Relaxed structures: As2Se3

Sheets with different numbers of (010) layers were taken from layered As2Se3, stacked as in the bulk. Each sheet stands free in vacuum, and its atoms and in-plane lattice relaxed.

As2Se3 (P21/c), relaxed in PBE+D3(BJ) (GPAW):
{"group": "P2_1/c", "cell": {"a": 4.059, "b": 9.678, "c": 12.81, "beta": 107.93}, "sites": [["As", "4e", 0.0868, 0.1702, 0.9876], ["As", "4e", 0.3484, 0.1931, 0.2603], ["Se", "4e", 0.1213, 0.6121, 0.1003], ["Se", "4e", 0.3258, 0.0819, 0.8435], ["Se", "4e", 0.4272, 0.7001, 0.8818]]}

A sheet of As2Se3 (P21/c), 1 layer, relaxed in PBE+D3(BJ) (GPAW):
10
Lattice="12.0633 0.0509 0 -0.0177 4.1925 0 0 0 16.2543" pbc="T T F"
Se 1.903 1.987 6.647
Se 7.2 2.009 6.646
As 0.179 0.433 7.493
As 8.937 0.47 7.492
Se 4.543 4.004 7.635
Se 10.583 1.934 8.62
As 2.897 2.541 8.762
As 6.201 2.554 8.762
Se 1.159 4.08 9.608
Se 7.926 4.109 9.608

A sheet of As2Se3 (P21/c), 2 layers, relaxed in PBE+D3(BJ) (GPAW):
20
Lattice="12.1344 0.0216 0 -0.0276 4.1207 0 0 0 21.1064" pbc="T T F"
Se 1.91 1.952 6.529
Se 7.225 1.93 6.735
As 0.19 0.392 7.358
As 8.97 0.386 7.569
Se 4.58 3.902 7.62
Se 10.676 1.861 8.583
As 2.896 2.41 8.692
As 6.181 2.472 8.835
Se 1.184 3.996 9.476
Se 7.932 4.011 9.711
Se 4.175 0.131 11.396
Se 10.923 0.146 11.63
As 5.926 1.67 12.271
As 9.211 1.733 12.414
Se 1.43 2.281 12.524
Se 7.527 0.24 13.487
As 3.137 3.757 13.537
As 11.917 3.75 13.749
Se 4.882 2.212 14.371
Se 10.197 2.19 14.577

A sheet of As2Se3 (P21/c), 3 layers, relaxed in PBE+D3(BJ) (GPAW):
30
Lattice="12.1534 0.0154 0 -0.0298 4.0906 0 0 0 25.9585" pbc="T T F"
Se 1.892 1.95 6.519
Se 7.255 1.918 6.717
As 0.179 0.389 7.364
As 8.991 0.373 7.577
Se 4.586 3.877 7.593
Se 10.692 1.849 8.61
As 2.9 2.388 8.676
As 6.188 2.442 8.81
Se 1.191 3.977 9.475
Se 7.932 3.985 9.711
Se 4.166 0.131 11.348
Se 10.965 0.161 11.663
As 5.913 1.682 12.179
As 9.243 1.747 12.425
Se 1.434 2.285 12.527
Se 7.525 0.248 13.432
As 3.151 3.784 13.533
As 11.974 3.735 13.779
Se 4.873 2.199 14.296
Se 10.227 2.184 14.61
Se 1.871 1.932 16.247
Se 7.282 1.939 16.483
As 0.126 0.389 17.149
As 8.991 0.35 17.282
Se 4.6 3.886 17.348
Se 10.678 1.839 18.365
As 2.9 2.41 18.382
As 6.24 2.442 18.594
Se 1.164 3.955 19.242
Se 7.954 4.003 19.439
